Relaxed structures: Sc5Ge3

A uniaxial stress strained Sc5Ge3 along [1-100]. Positive strain is tensile. The atoms and the rest of the lattice relaxed, so that the only stress is the imposed one.

Sc5Ge3 (P63/mcm), relaxed in r2SCAN+rVV10:
{"group": "P6_3/mcm", "cell": {"a": 7.917, "c": 5.877}, "sites": [["Ge", "6g", 0, 0.3933, 0.75], ["Sc", "4d", "1/3", "2/3", 0], ["Sc", "6g", 0, 0.2409, 0.25]]}

Sc5Ge3 (P63/mcm), relaxed in HISS:
{"group": "P6_3/mcm", "cell": {"a": 7.91, "c": 5.889}, "sites": [["Ge", "6g", 0, 0.3936, 0.75], ["Sc", "4d", "1/3", "2/3", 0], ["Sc", "6g", 0, 0.2405, 0.25]]}

Sc5Ge3 (P63/mcm), +0.8% uniaxial strain along [1-100], relaxed in r2SCAN:
{"group": "Cmcm", "cell": {"a": 13.855, "b": 7.922, "c": 5.894}, "sites": [["Ge", "4c", 0, 0.3932, 0.25], ["Ge", "8g", 0.1962, 0.1962, 0.75], ["Sc", "4c", 0, 0.2407, 0.75], ["Sc", "8e", 0.1667, 0.5, 0], ["Sc", "8g", 0.1207, 0.1212, 0.25]]}

Sc5Ge3 (P63/mcm), +1.6% uniaxial strain along [1-100], relaxed in r2SCAN:
{"group": "Cmcm", "cell": {"a": 13.965, "b": 7.909, "c": 5.885}, "sites": [["Ge", "4c", 0, 0.3934, 0.25], ["Ge", "8g", 0.1958, 0.1959, 0.75], ["Sc", "4c", 0, 0.2402, 0.75], ["Sc", "8e", 0.1667, 0.5, 0], ["Sc", "8g", 0.1209, 0.1218, 0.25]]}

Sc5Ge3 (P63/mcm), +1.6% uniaxial strain along [1-100], relaxed in PBEsol:
{"group": "Cmcm", "cell": {"a": 13.862, "b": 7.85, "c": 5.803}, "sites": [["Ge", "4c", 0, 0.3949, 0.25], ["Ge", "8g", 0.1965, 0.1964, 0.75], ["Sc", "4c", 0, 0.2394, 0.75], ["Sc", "8e", 0.1666, 0.5, 0], ["Sc", "8g", 0.1207, 0.1217, 0.25]]}

Sc5Ge3 (P63/mcm), +1.6% uniaxial strain along [1-100], relaxed in r2SCAN+rVV10:
{"group": "Cmcm", "cell": {"a": 13.932, "b": 7.89, "c": 5.861}, "sites": [["Ge", "4c", 0, 0.3937, 0.25], ["Ge", "8g", 0.196, 0.196, 0.75], ["Sc", "4c", 0, 0.2399, 0.75], ["Sc", "8e", 0.1667, 0.5, 0], ["Sc", "8g", 0.1207, 0.1217, 0.25]]}

Sc5Ge3 (P63/mcm), +1.6% uniaxial strain along [1-100], relaxed in HSE06:
{"group": "Cmcm", "cell": {"a": 13.957, "b": 7.906, "c": 5.881}, "sites": [["Ge", "4c", 0, 0.3942, 0.25], ["Ge", "8g", 0.1963, 0.1963, 0.75], ["Sc", "4c", 0, 0.2394, 0.75], ["Sc", "8e", 0.1666, 0.5, 0], ["Sc", "8g", 0.1204, 0.1213, 0.25]]}

Sc5Ge3 (P63/mcm), +1.6% uniaxial strain along [1-100], relaxed in HISS:
{"group": "Cmcm", "cell": {"a": 13.919, "b": 7.885, "c": 5.874}, "sites": [["Ge", "4c", 0, 0.394, 0.25], ["Ge", "8g", 0.1962, 0.1963, 0.75], ["Sc", "4c", 0, 0.2396, 0.75], ["Sc", "8e", 0.1666, 0.5, 0], ["Sc", "8g", 0.1204, 0.1213, 0.25]]}

Sc5Ge3 (P63/mcm), +2.4% uniaxial strain along [1-100], relaxed in r2SCAN:
{"group": "Cmcm", "cell": {"a": 14.075, "b": 7.897, "c": 5.877}, "sites": [["Ge", "4c", 0, 0.3936, 0.25], ["Ge", "8g", 0.1955, 0.1957, 0.75], ["Sc", "4c", 0, 0.2398, 0.75], ["Sc", "8e", 0.1667, 0.5, 0], ["Sc", "8g", 0.121, 0.1224, 0.25]]}

Sc5Ge3 (P63/mcm), +2.4% uniaxial strain along [1-100], relaxed in PBEsol:
{"group": "Cmcm", "cell": {"a": 13.972, "b": 7.837, "c": 5.795}, "sites": [["Ge", "4c", 0, 0.3951, 0.25], ["Ge", "8g", 0.1962, 0.1961, 0.75], ["Sc", "4c", 0, 0.2389, 0.75], ["Sc", "8e", 0.1666, 0.5, 0], ["Sc", "8g", 0.1208, 0.1223, 0.25]]}

Sc5Ge3 (P63/mcm), +2.4% uniaxial strain along [1-100], relaxed in r2SCAN+rVV10:
{"group": "Cmcm", "cell": {"a": 14.042, "b": 7.878, "c": 5.853}, "sites": [["Ge", "4c", 0, 0.3939, 0.25], ["Ge", "8g", 0.1957, 0.1958, 0.75], ["Sc", "4c", 0, 0.2394, 0.75], ["Sc", "8e", 0.1667, 0.5, 0], ["Sc", "8g", 0.1208, 0.1222, 0.25]]}

Sc5Ge3 (P63/mcm), +2.4% uniaxial strain along [1-100], relaxed in HSE06:
{"group": "Cmcm", "cell": {"a": 14.067, "b": 7.893, "c": 5.873}, "sites": [["Ge", "4c", 0, 0.3944, 0.25], ["Ge", "8g", 0.196, 0.1961, 0.75], ["Sc", "4c", 0, 0.239, 0.75], ["Sc", "8e", 0.1666, 0.5, 0], ["Sc", "8g", 0.1205, 0.1218, 0.25]]}

Sc5Ge3 (P63/mcm), +2.4% uniaxial strain along [1-100], relaxed in HISS:
{"group": "Cmcm", "cell": {"a": 14.028, "b": 7.873, "c": 5.867}, "sites": [["Ge", "4c", 0, 0.3942, 0.25], ["Ge", "8g", 0.1959, 0.1961, 0.75], ["Sc", "4c", 0, 0.2392, 0.75], ["Sc", "8e", 0.1666, 0.5, 0], ["Sc", "8g", 0.1205, 0.1218, 0.25]]}

Sc5Ge3 (P63/mcm), +2.4% uniaxial strain along [1-100], other dimensions held, relaxed in r2SCAN:
{"group": "Cmcm", "cell": {"a": 14.075, "b": 7.936, "c": 5.902}, "sites": [["Ge", "4c", 0, 0.3932, 0.25], ["Ge", "8g", 0.1955, 0.1957, 0.75], ["Sc", "4c", 0, 0.2404, 0.75], ["Sc", "8e", 0.1667, 0.5, 0], ["Sc", "8g", 0.121, 0.1222, 0.25]]}

Sc5Ge3 (P63/mcm), +2.4% uniaxial strain along [1-100], other dimensions held, relaxed in PBEsol:
{"group": "Cmcm", "cell": {"a": 13.972, "b": 7.877, "c": 5.82}, "sites": [["Ge", "4c", 0, 0.3947, 0.25], ["Ge", "8g", 0.1962, 0.1961, 0.75], ["Sc", "4c", 0, 0.2396, 0.75], ["Sc", "8e", 0.1666, 0.5, 0], ["Sc", "8g", 0.1209, 0.1221, 0.25]]}

Sc5Ge3 (P63/mcm), +2.4% uniaxial strain along [1-100], other dimensions held, relaxed in r2SCAN+rVV10:
{"group": "Cmcm", "cell": {"a": 14.042, "b": 7.917, "c": 5.877}, "sites": [["Ge", "4c", 0, 0.3935, 0.25], ["Ge", "8g", 0.1957, 0.1958, 0.75], ["Sc", "4c", 0, 0.24, 0.75], ["Sc", "8e", 0.1667, 0.5, 0], ["Sc", "8g", 0.1209, 0.122, 0.25]]}

Sc5Ge3 (P63/mcm), +2.4% uniaxial strain along [1-100], other dimensions held, relaxed in HSE06:
{"group": "Cmcm", "cell": {"a": 14.067, "b": 7.931, "c": 5.896}, "sites": [["Ge", "4c", 0, 0.394, 0.25], ["Ge", "8g", 0.196, 0.1961, 0.75], ["Sc", "4c", 0, 0.2395, 0.75], ["Sc", "8e", 0.1667, 0.5, 0], ["Sc", "8g", 0.1205, 0.1216, 0.25]]}

Sc5Ge3 (P63/mcm), +2.4% uniaxial strain along [1-100], other dimensions held, relaxed in HISS:
{"group": "Cmcm", "cell": {"a": 14.028, "b": 7.909, "c": 5.889}, "sites": [["Ge", "4c", 0, 0.3939, 0.25], ["Ge", "8g", 0.1959, 0.1961, 0.75], ["Sc", "4c", 0, 0.2396, 0.75], ["Sc", "8e", 0.1667, 0.5, 0], ["Sc", "8g", 0.1205, 0.1216, 0.25]]}
